Relaxed structures: Zr6FeSb2

In Zr6FeSb2, one Zr atom in 18 (14-fold site) was replaced by Sc, Hf or Ta. All runs used one cell of 27 atoms, in which the atoms and the lattice relaxed.

Zr6FeSb2 (P31m), relaxed in r2SCAN:
{"group": "P31m", "cell": {"a": 7.814, "c": 3.618}, "sites": [["Fe", "1a", 0, 0, 0.9993], ["Sb", "2b", "1/3", "2/3", 0.5001], ["Zr", "3c", 0, 0.2388, 0.5002], ["Zr", "3c", 0, 0.5995, 0]]}

Zr6FeSb2 (P31m), relaxed in PBEsol:
{"group": "P31m", "cell": {"a": 7.74, "c": 3.566}, "sites": [["Fe", "1a", 0, 0, 0.0003], ["Sb", "2b", "1/3", "2/3", 0.4999], ["Zr", "3c", 0, 0.4006, 0.0001], ["Zr", "3c", 0, 0.7598, 0.4999]]}

Zr6FeSb2 (P31m), relaxed in HSE06:
{"group": "P31m", "cell": {"a": 7.819, "c": 3.574}, "sites": [["Fe", "1a", 0, 0, 0.0008], ["Sb", "2b", "1/3", "2/3", 0.5], ["Zr", "3c", 0, 0.4015, 0], ["Zr", "3c", 0, 0.7608, 0.4997]]}

Sc substituting for Zr (14-fold site) in Zr6FeSb2 (P31m), 1 in 18, relaxed in r2SCAN:
27
Lattice="7.7873 -0.0098 3.6359 -3.9018 6.7582 3.6352 -3.8851 -6.749 3.6359" pbc="T T T"
Zr -0.911 -1.58 1.809
Zr 1.824 -0.001 1.809
Sc -0.92 1.593 1.84
Zr -2.34 -4.067 3.619
Zr 1.554 -2.691 3.645
Zr 4.692 -0.007 3.619
Zr -2.345 4.061 3.645
Zr -3.107 -0.005 3.665
Fe 0 -0.001 3.701
Zr 1.558 2.688 3.665
Sb -0.009 -4.511 5.453
Sb -3.898 -2.279 5.456
Sb 3.912 -2.248 5.453
Zr -0.933 -1.622 5.472
Zr 1.871 -0.003 5.472
Zr -0.936 1.621 5.525
Sb 3.922 2.237 5.456
Sb -3.899 2.268 5.453
Sb -0.015 4.51 5.453
Zr 1.565 -2.71 7.253
Zr -3.146 -0.004 7.259
Fe 0.012 -0.022 7.264
Zr 1.576 2.722 7.259
Zr -0.937 1.623 9.002
Zr -0.926 -1.622 9.078
Zr 1.867 -0.009 9.078
Fe -0.028 0.048 10.845

Sc substituting for Zr (14-fold site) in Zr6FeSb2 (P31m), 1 in 18, relaxed in PBEsol:
27
Lattice="7.7223 -0.006 3.5786 -3.8661 6.6963 3.578 -3.856 -6.6908 3.5786" pbc="T T T"
Zr -0.918 -1.575 1.789
Zr 1.823 0.008 1.789
Sc -0.92 1.594 1.795
Zr -2.311 -4.022 3.566
Zr 1.54 -2.668 3.591
Zr -3.087 -0.007 3.603
Fe 0.011 -0.019 3.638
Zr 4.639 -0.01 3.566
Zr 1.55 2.67 3.603
Zr -2.332 4.039 3.582
Sb -0.004 -4.47 5.369
Sb -3.868 -2.256 5.37
Sb 3.873 -2.231 5.369
Zr -0.932 -1.617 5.387
Zr 1.867 -0.001 5.387
Zr -0.931 1.612 5.406
Sb 3.888 2.221 5.37
Sb -3.862 2.251 5.364
Sb -0.019 4.47 5.364
Zr 1.547 -2.679 7.14
Zr -3.114 0.003 7.144
Zr 1.555 2.698 7.144
Fe 0.003 -0.005 7.151
Zr -0.931 -1.616 8.928
Zr 1.865 -0.002 8.928
Zr -0.931 1.612 8.904
Fe 0.004 -0.007 10.676

Sc substituting for Zr (14-fold site) in Zr6FeSb2 (P31m), 1 in 18, relaxed in HSE06:
27
Lattice="7.7863 -0.0104 3.6004 -3.9025 6.7594 3.6011 -3.8841 -6.7484 3.6004" pbc="T T T"
Zr -0.904 -1.585 1.793
Zr 1.825 -0.009 1.793
Sc -0.922 1.597 1.818
Zr -2.338 -4.063 3.584
Zr 1.566 -2.712 3.61
Zr -3.107 0.003 3.624
Zr 4.687 -0.007 3.584
Zr 1.551 2.693 3.624
Zr -2.326 4.028 3.622
Fe -0.03 0.053 3.651
Sb -0.015 -4.512 5.402
Sb -3.895 -2.268 5.399
Sb 3.916 -2.243 5.402
Zr -0.928 -1.62 5.408
Zr 1.867 -0.006 5.408
Sb 3.912 2.239 5.399
Sb -3.903 2.259 5.402
Sb -0.005 4.509 5.402
Zr -0.938 1.624 5.53
Fe 3.854 -6.675 7.154
Zr 1.57 -2.719 7.172
Fe 0.034 -0.058 7.199
Zr -3.161 -0.007 7.194
Zr 1.587 2.734 7.194
Zr -0.939 1.627 8.86
Zr -0.921 -1.621 8.999
Zr 1.864 -0.013 8.999

Hf substituting for Zr (14-fold site) in Zr6FeSb2 (P31m), 1 in 18, relaxed in r2SCAN:
27
Lattice="7.8038 -0.0015 3.6189 -3.9032 6.7605 3.6188 -3.9006 -6.759 3.6189" pbc="T T T"
Zr -0.931 -1.601 1.808
Zr 1.852 0.006 1.808
Hf -0.922 1.597 1.815
Zr -2.344 -4.056 3.623
Zr 1.563 -2.707 3.621
Zr -3.121 0.001 3.619
Fe 0.001 -0.001 3.628
Zr 4.684 0.002 3.623
Zr 1.559 2.703 3.619
Zr -2.339 4.051 3.617
Sb -0.001 -4.509 5.428
Sb -3.906 -2.263 5.429
Sb 3.905 -2.254 5.428
Zr -0.934 -1.617 5.44
Zr 1.868 0 5.44
Zr -0.935 1.619 5.421
Sb -3.906 2.259 5.429
Sb 3.913 2.251 5.429
Sb -0.003 4.512 5.429
Fe 3.898 -6.751 7.228
Zr 1.567 -2.714 7.237
Zr -3.129 0.001 7.233
Fe -0.001 0.002 7.233
Zr 1.564 2.71 7.233
Zr -0.931 -1.617 9.038
Zr 1.866 -0.003 9.038
Zr -0.933 1.617 9.051

Hf substituting for Zr (14-fold site) in Zr6FeSb2 (P31m), 1 in 18, relaxed in PBEsol:
27
Lattice="7.7346 -0.0009 3.5657 -3.868 6.6996 3.5657 -3.8665 -6.6988 3.5657" pbc="T T T"
Zr -0.929 -1.597 1.782
Zr 1.847 0.006 1.782
Hf -0.92 1.594 1.786
Zr -2.322 -4.018 3.569
Zr 1.549 -2.683 3.569
Zr -3.094 0.001 3.566
Fe 0.002 -0.003 3.577
Zr 4.64 0.002 3.569
Zr 1.546 2.68 3.566
Zr -2.318 4.015 3.564
Sb -0.001 -4.468 5.349
Sb -3.871 -2.24 5.349
Sb 3.87 -2.233 5.349
Zr -0.931 1.613 5.34
Sb -3.871 2.239 5.349
Sb 3.876 2.232 5.349
Sb -0.004 4.472 5.349
Zr -0.931 -1.612 5.358
Zr 1.862 0 5.358
Zr 1.552 -2.689 7.13
Zr -3.101 0.002 7.127
Fe -0.001 0.002 7.128
Zr 1.549 2.686 7.127
Zr -0.929 -1.612 8.906
Zr 1.86 -0.001 8.906
Zr -0.93 1.611 8.921
Fe -0.001 0.002 10.686

Hf substituting for Zr (14-fold site) in Zr6FeSb2 (P31m), 1 in 18, relaxed in HSE06:
27
Lattice="7.8145 0 3.5734 -3.9072 6.7674 3.5733 -3.9073 -6.7676 3.5734" pbc="T T T"
Zr -0.938 -1.611 1.784
Zr 1.864 0.007 1.784
Hf -0.925 1.602 1.794
Zr -2.341 -4.051 3.577
Zr 1.567 -2.714 3.575
Zr -3.136 -0.001 3.572
Fe 0.008 -0.014 3.576
Zr 4.679 0.002 3.577
Zr 1.569 2.716 3.572
Zr -2.339 4.05 3.569
Zr -0.936 1.622 5.348
Sb 0 -4.512 5.36
Sb -3.91 -2.261 5.361
Sb 3.908 -2.257 5.36
Zr -0.937 -1.621 5.375
Zr 1.873 0.001 5.375
Sb -3.91 2.261 5.36
Sb 3.913 2.255 5.361
Sb -0.003 4.516 5.36
Zr 1.572 -2.722 7.148
Zr -3.139 0.003 7.143
Fe -0.005 0.009 7.143
Zr 1.567 2.72 7.143
Zr -0.935 -1.622 8.925
Zr 1.872 -0.001 8.925
Zr -0.936 1.621 8.942
Fe 0.001 -0.001 10.712

Ta substituting for Zr (14-fold site) in Zr6FeSb2 (P31m), 1 in 18, relaxed in r2SCAN:
27
Lattice="7.7827 -0.0024 3.6128 -3.8928 6.7425 3.6115 -3.8893 -6.7412 3.6128" pbc="T T T"
Fe -0.044 0.076 0.109
Zr -0.935 -1.617 1.803
Zr 1.868 0.001 1.803
Ta -0.934 1.618 1.802
Fe -0.051 0.088 3.493
Zr -2.352 -4.053 3.631
Zr 1.563 -2.708 3.599
Zr -3.092 0.014 3.589
Zr 4.686 0.01 3.631
Zr 1.534 2.684 3.589
Zr -2.311 4.002 3.613
Sb 0.004 -4.495 5.416
Sb -3.894 -2.259 5.413
Sb 3.891 -2.251 5.416
Zr -0.922 -1.602 5.412
Zr 1.848 -0.003 5.412
Zr -0.926 1.604 5.411
Sb -3.899 2.233 5.426
Sb 3.903 2.242 5.413
Sb 0.016 4.493 5.426
Zr 1.574 -2.727 7.235
Zr -3.11 -0.012 7.228
Fe 0.01 -0.017 7.228
Zr 1.566 2.688 7.228
Zr -0.911 -1.611 9.045
Zr 1.85 -0.016 9.045
Zr -0.926 1.603 9.046

Ta substituting for Zr (14-fold site) in Zr6FeSb2 (P31m), 1 in 18, relaxed in PBEsol:
27
Lattice="7.7161 -0.0004 3.5588 -3.858 6.6823 3.5579 -3.8577 -6.6826 3.5588" pbc="T T T"
Fe -0.036 0.062 0.09
Zr -0.932 -1.61 1.777
Zr 1.86 0.003 1.777
Ta -0.928 1.608 1.778
Zr 1.548 -2.681 3.547
Zr -3.068 0.012 3.537
Fe -0.04 0.07 3.462
Zr 1.523 2.663 3.537
Zr -2.334 -4.019 3.576
Zr 4.647 0.012 3.576
Zr -2.293 3.971 3.56
Sb 0.002 -4.455 5.335
Sb -3.863 -2.24 5.333
Sb 3.857 -2.229 5.335
Zr -0.923 -1.599 5.333
Zr 1.846 0 5.333
Zr -0.925 1.603 5.327
Sb -3.866 2.215 5.346
Sb 3.871 2.225 5.333
Sb 0.015 4.456 5.346
Zr 1.559 -2.701 7.126
Zr -3.085 -0.011 7.12
Fe 0.007 -0.013 7.119
Zr 1.552 2.666 7.12
Zr -0.911 -1.606 8.907
Zr 1.846 -0.014 8.907
Zr -0.925 1.601 8.91

Ta substituting for Zr (14-fold site) in Zr6FeSb2 (P31m), 1 in 18, relaxed in HSE06:
27
Lattice="7.7833 -0.0021 3.57 -3.8932 6.7432 3.5693 -3.8898 -6.7416 3.57" pbc="T T T"
Fe -0.043 0.074 0.097
Zr -0.933 -1.613 1.782
Zr 1.863 0.002 1.782
Ta -0.931 1.613 1.782
Fe -0.045 0.079 3.472
Zr -2.35 -4.048 3.583
Zr 1.568 -2.717 3.561
Zr -3.104 0.014 3.553
Zr 4.681 0.012 3.583
Zr 1.54 2.695 3.553
Zr -2.309 3.999 3.568
Sb -3.895 -2.263 5.35
Sb 3.907 2.242 5.35
Sb -0.001 -4.498 5.352
Sb 3.896 -2.248 5.352
Zr -0.927 -1.609 5.354
Zr 1.857 -0.002 5.354
Zr -0.93 1.611 5.365
Sb -3.9 2.238 5.362
Sb 0.012 4.496 5.362
Zr 1.578 -2.734 7.148
Zr -3.124 -0.012 7.141
Fe 0.009 -0.015 7.133
Zr 1.572 2.7 7.141
Zr -0.915 -1.616 8.932
Zr 1.857 -0.016 8.932
Zr -0.928 1.607 8.922
